Relaxed structures: NbCo6Ti5

Hydrostatic pressure was applied to NbCo6Ti5. The atoms and the lattice relaxed at each pressure.

NbCo6Ti5 (Cmmm), spin-polarized, relaxed in r2SCAN:
{"group": "Cmmm", "cell": {"a": 4.241, "b": 12.732, "c": 6.022}, "sites": [["Co", "4l", 0, 0.5, 0.257], ["Co", "8n", 0, 0.1688, 0.2532], ["Nb", "2a", 0, 0, 0], ["Ti", "2d", 0, 0, 0.5], ["Ti", "4i", 0, 0.3334, 0], ["Ti", "4j", 0, 0.3333, 0.5]]}

NbCo6Ti5 (Cmmm), at 2 GPa, spin-polarized, relaxed in r2SCAN:
{"group": "Cmmm", "cell": {"a": 4.224, "b": 12.683, "c": 5.997}, "sites": [["Co", "4l", 0, 0.5, 0.2571], ["Co", "8n", 0, 0.1689, 0.2534], ["Nb", "2a", 0, 0, 0], ["Ti", "2d", 0, 0, 0.5], ["Ti", "4i", 0, 0.3333, 0], ["Ti", "4j", 0, 0.3334, 0.5]]}

NbCo6Ti5 (Cmmm), at 2 GPa, spin-polarized, relaxed in PBEsol:
{"group": "Cmmm", "cell": {"a": 4.117, "b": 12.374, "c": 6.021}, "sites": [["Co", "4l", 0, 0.5, 0.2637], ["Co", "8n", 0, 0.1687, 0.2564], ["Nb", "2a", 0, 0, 0], ["Ti", "2d", 0, 0, 0.5], ["Ti", "4i", 0, 0.3333, 0], ["Ti", "4j", 0, 0.3331, 0.5]]}

NbCo6Ti5 (Cmmm), at 4 GPa, spin-polarized, relaxed in r2SCAN:
{"group": "Cmmm", "cell": {"a": 4.209, "b": 12.637, "c": 5.974}, "sites": [["Co", "4l", 0, 0.5, 0.2575], ["Co", "8n", 0, 0.169, 0.2535], ["Nb", "2a", 0, 0, 0], ["Ti", "2d", 0, 0, 0.5], ["Ti", "4i", 0, 0.3333, 0], ["Ti", "4j", 0, 0.3334, 0.5]]}

NbCo6Ti5 (Cmmm), at 4 GPa, spin-polarized, relaxed in PBEsol:
{"group": "Cmmm", "cell": {"a": 4.097, "b": 12.316, "c": 6.015}, "sites": [["Co", "4l", 0, 0.5, 0.2645], ["Co", "8n", 0, 0.1687, 0.2567], ["Nb", "2a", 0, 0, 0], ["Ti", "2d", 0, 0, 0.5], ["Ti", "4i", 0, 0.3333, 0], ["Ti", "4j", 0, 0.3331, 0.5]]}

NbCo6Ti5 (Cmmm), at 8 GPa, spin-polarized, relaxed in r2SCAN:
{"group": "Cmmm", "cell": {"a": 4.179, "b": 12.552, "c": 5.931}, "sites": [["Co", "4l", 0, 0.5, 0.258], ["Co", "8n", 0, 0.1691, 0.2538], ["Nb", "2a", 0, 0, 0], ["Ti", "2d", 0, 0, 0.5], ["Ti", "4i", 0, 0.3334, 0], ["Ti", "4j", 0, 0.3334, 0.5]]}

NbCo6Ti5 (Cmmm), at 8 GPa, spin-polarized, relaxed in PBEsol:
{"group": "Cmmm", "cell": {"a": 4.062, "b": 12.214, "c": 6.002}, "sites": [["Co", "4l", 0, 0.5, 0.266], ["Co", "8n", 0, 0.1688, 0.2572], ["Nb", "2a", 0, 0, 0], ["Ti", "2d", 0, 0, 0.5], ["Ti", "4i", 0, 0.3335, 0], ["Ti", "4j", 0, 0.3331, 0.5]]}
